Relaxed structures: Cu2HgGeS4

In Cu2HgGeS4, every Ge atom was replaced by Si or Pb. Each began in the structure of Cu2HgGeS4, and the atoms and the lattice relaxed within its symmetry.

Cu2HgPbS4 (I-42m), relaxed in PBEsol:
{"group": "I-42m", "cell": {"a": 5.571, "c": 11.155}, "sites": [["Cu", "4d", 0, 0.5, 0.25], ["Hg", "2a", 0, 0, 0], ["Pb", "2b", 0, 0, 0.5], ["S", "8i", 0.2449, 0.2449, 0.1487]]}

Cu2HgSiS4 (I-42m), held on the lattice of Cu2HgGeS4, relaxed in r2SCAN:
{"group": "I-42m", "cell": {"a": 5.507, "c": 10.495}, "sites": [["Cu", "4d", 0, 0.5, 0.25], ["Hg", "2a", 0, 0, 0], ["S", "8i", 0.2161, 0.2161, 0.6297], ["Si", "2b", 0, 0, 0.5]]}

Cu2HgSiS4 (I-42m), held on the lattice of Cu2HgGeS4, relaxed in PBEsol:
{"group": "I-42m", "cell": {"a": 5.457, "c": 10.459}, "sites": [["Cu", "4d", 0, 0.5, 0.25], ["Hg", "2a", 0, 0, 0], ["S", "8i", 0.2183, 0.2183, 0.6315], ["Si", "2b", 0, 0, 0.5]]}
